Crystal record: Sc4Y4As4BiSb3 (R3m)

This crystal was modelled from LaYAsSb (R3m) by replacing La by Sc, then replacing 25% of the Sb by Bi in an ordered pattern.

How was it computed?
Structure relaxed by r2SCAN in our DFT code. Relaxed separately: PBEsol (our DFT code) and the machine-learned potential PET-OMat-S.

Computing times, on virtual CPUs of a shared AMD EPYC server
Method | k-points | One run
r2SCAN (our DFT code) | 6×6×6 | 2.9 min on 2 CPUs
r2SCAN (VASP) | 6×6×6 | not given
PBEsol (our DFT code) | 6×6×6 | 2.2 min on 2 CPUs
SCAN+rVV10 (VASP) | 6×6×6 | not given
r2SCAN+SOC (our DFT code) | 6×6×6 | 2.7 min on 8 CPUs
HSE06 (our DFT code) | 6×6×6 | 1.9 min on 16 CPUs
PET-OMat-S | n/a | under 1 s on 1 CPU
One run is the wall time to compute the 16-atom cell from scratch, at fixed geometry with those k-points, plus any analysis of its bands, orbitals and charges, which differs between methods.

What does the calculation predict?
Formation energy (eV/atom): r2SCAN gives −1.433, PBEsol gives −1.242, PET-OMat-S gives −1.194
Volume per atom (Å³): r2SCAN gives 25.18, PBEsol gives 24.20, PET-OMat-S gives 25.29
Bulk modulus (GPa): PBEsol gives 76, PET-OMat-S gives 67
Shear modulus (GPa): PBEsol gives 43, PET-OMat-S gives 36
Debye temperature from elasticity (K): PBEsol gives 305, PET-OMat-S gives 282

It has no band gap in r2SCAN. It has none in HSE06 either.

What is known of its stability?
At 0 K, PBEsol finds no imaginary vibration at the zone centre.

Where are the atoms?
{"space_group": "R3m (No. 160, hexagonal axes)", "abc_angstrom": [8.257, 8.257, 20.47], "angles": [90, 90, 120], "sites": [["As", "9b", 0.5, 0, 0.2603], ["As", "3a", 0, 0, 0.2601], ["Y", "9b", 0.3318, 0.1659, 0.1794], ["Y", "3a", 0, 0, 0.5121], ["Bi", "3a", 0, 0, 0.7501], ["Sb", "9b", 0.1666, 0.3331, 0.0839], ["Sc", "9b", 0.165, 0.33, 0.3325], ["Sc", "3a", 0, 0, 0.9998]]}